Relaxed structures: Ti2TaC2N

Films of Ti2TaC2N with (10-10) faces were cut to different thicknesses. Each has the bulk's composition, and bare surfaces. Indices refer to the conventional cell of the ordered crystal (P-3m1). The in-plane lattice was held at the bulk's, and all atoms relaxed.

Ti2TaC2N (P-3m1), relaxed in r2SCAN (VASP):
{"group": "P-3m1", "cell": {"a": 3.081, "c": 7.525}, "sites": [["C", "2d", "1/3", "2/3", 0.8257], ["N", "1b", 0, 0, 0.5], ["Ta", "1a", 0, 0, 0], ["Ti", "2d", "1/3", "2/3", 0.3342]]}

The (10-10) surface of Ti2TaC2N (P-3m1), 5.3 Å film, relaxed in r2SCAN (VASP):
12
Lattice="3.0807 0 0 0 7.5267 0 0 0 17.4167" pbc="T T F"
C 0 6.296 6.591
Ti 0 2.551 6.805
Ta 1.54 7.414 7.315
N 1.54 3.63 7.401
Ti 0 5.031 8.101
C 0 1.284 8.326
C 1.54 6.243 9.091
Ti 1.54 2.496 9.315
N 0 3.897 10.015
Ta 0 0.112 10.102
Ti 1.54 4.976 10.612
C 1.54 1.231 10.826

The (10-10) surface of Ti2TaC2N (P-3m1), 5.3 Å film, relaxed in PBEsol (GPAW):
12
Lattice="3.0618 0 0 0 7.4723 0 0 0 17.4167" pbc="T T F"
C 0 6.234 6.596
Ti 0 2.55 6.804
Ta 1.531 7.363 7.335
N 1.531 3.617 7.404
Ti 0 4.982 8.129
C 0 1.273 8.316
C 1.531 6.2 9.101
Ti 1.531 2.491 9.288
N 0 3.855 10.012
Ta 0 0.11 10.081
Ti 1.531 4.923 10.612
C 1.531 1.238 10.821

The (10-10) surface of Ti2TaC2N (P-3m1), 8.0 Å film, relaxed in r2SCAN (VASP):
18
Lattice="3.0807 0 0 0 7.5267 0 0 0 20.0667" pbc="T T F"
C 0 6.264 6.594
Ti 0 2.575 6.755
Ta 1.54 7.398 7.288
N 1.54 3.641 7.43
Ti 0 5.026 8.155
C 0 1.313 8.263
C 1.54 6.249 9.087
Ti 1.54 2.503 9.25
Ta 0 0 10.033
N 0 3.763 10.033
Ti 1.54 5.023 10.817
C 1.54 1.278 10.979
C 0 6.213 11.804
Ti 0 2.501 11.911
N 1.54 3.886 12.637
Ta 1.54 0.129 12.779
Ti 0 4.951 13.312
C 0 1.263 13.472

The (10-10) surface of Ti2TaC2N (P-3m1), 8.0 Å film, relaxed in PBEsol (GPAW):
18
Lattice="3.0618 0 0 0 7.4723 0 0 0 20.0667" pbc="T T F"
C 0 6.198 6.606
Ti 0 2.577 6.764
Ta 1.531 7.34 7.322
N 1.531 3.629 7.438
Ti 0 4.97 8.194
C 0 1.301 8.256
C 1.531 6.199 9.098
Ti 1.531 2.487 9.246
Ta 0 0 10.033
N 0 3.736 10.033
Ti 1.531 4.985 10.821
C 1.531 1.273 10.969
C 0 6.171 11.81
Ti 0 2.502 11.873
N 1.531 3.843 12.628
Ta 1.531 0.132 12.745
Ti 0 4.896 13.303
C 0 1.274 13.46

The (10-10) surface of Ti2TaC2N (P-3m1), 10.6 Å film, relaxed in r2SCAN (VASP):
24
Lattice="3.0807 0 0 0 7.5267 0 0 0 22.7168" pbc="T T F"
C 0 6.261 6.587
Ti 0 2.598 6.742
Ta 1.54 7.401 7.27
N 1.54 3.655 7.425
C 0 1.313 8.239
Ti 0 5.041 8.156
C 1.54 6.247 9.079
Ti 1.54 2.51 9.228
Ta 0 0.005 10.01
N 0 3.754 10.058
C 1.54 1.304 10.934
Ti 1.54 5.022 10.863
C 0 6.223 11.783
Ti 0 2.505 11.854
N 1.54 3.772 12.659
Ta 1.54 7.522 12.706
Ti 0 5.017 13.489
C 0 1.28 13.637
C 1.54 6.213 14.477
Ti 1.54 2.486 14.561
N 0 3.872 15.292
Ta 0 0.125 15.447
Ti 1.54 4.929 15.974
C 1.54 1.266 16.13

The (10-10) surface of Ti2TaC2N (P-3m1), 10.6 Å film, relaxed in PBEsol (GPAW):
24
Lattice="3.0618 0 0 0 7.4723 0 0 0 22.7168" pbc="T T F"
C 0 6.194 6.609
Ti 0 2.595 6.758
Ta 1.531 7.345 7.314
N 1.531 3.638 7.436
C 0 1.302 8.244
Ti 0 4.984 8.202
C 1.531 6.194 9.099
Ti 1.531 2.496 9.233
Ta 0 0.003 10.021
N 0 3.727 10.061
C 1.531 1.296 10.934
Ti 1.531 4.979 10.868
Ti 0 2.494 11.849
C 0 6.176 11.783
N 1.531 3.746 12.655
Ta 1.531 7.469 12.696
Ti 0 4.977 13.484
C 0 1.278 13.618
Ti 1.531 2.489 14.514
C 1.531 6.17 14.473
N 0 3.834 15.281
Ta 0 0.127 15.403
Ti 1.531 4.877 15.959
C 1.531 1.278 16.108
